Relaxed structures: AuIn2

In AuIn2, every Au atom was replaced by Cd, Sn or Pt. Each began in the structure of AuIn2, and the atoms and the lattice relaxed within its symmetry.

CdIn2 (Fm-3m), unstable to distortion according to a learned potential, relaxed in PBEsol (our DFT code):
{"group": "Fm-3m", "cell": {"a": 6.815}, "sites": [["Cd", "4a", 0, 0, 0], ["In", "8c", 0.25, 0.25, 0.25]]}

CdIn2 (Fm-3m), unstable to distortion according to a learned potential, relaxed in LDA (VASP):
{"group": "Fm-3m", "cell": {"a": 6.726}, "sites": [["Cd", "4a", 0, 0, 0], ["In", "8c", 0.25, 0.25, 0.25]]}

SnIn2 (Fm-3m), relaxed in LDA (VASP):
{"group": "Fm-3m", "cell": {"a": 7.039}, "sites": [["In", "8c", 0.25, 0.25, 0.25], ["Sn", "4a", 0, 0, 0]]}

SnIn2 (Fm-3m), held on the lattice of AuIn2, relaxed in PBEsol (our DFT code):
{"group": "Fm-3m", "cell": {"a": 6.544}, "sites": [["In", "8c", 0.25, 0.25, 0.25], ["Sn", "4a", 0, 0, 0]]}

SnIn2 (Fm-3m), held on the lattice of AuIn2, relaxed in LDA (VASP):
{"group": "Fm-3m", "cell": {"a": 6.479}, "sites": [["In", "8c", 0.25, 0.25, 0.25], ["Sn", "4a", 0, 0, 0]]}

SnIn2 (Fm-3m), held on the lattice of AuIn2, relaxed in r2SCAN (our DFT code):
{"group": "Fm-3m", "cell": {"a": 6.575}, "sites": [["In", "8c", 0.25, 0.25, 0.25], ["Sn", "4a", 0, 0, 0]]}
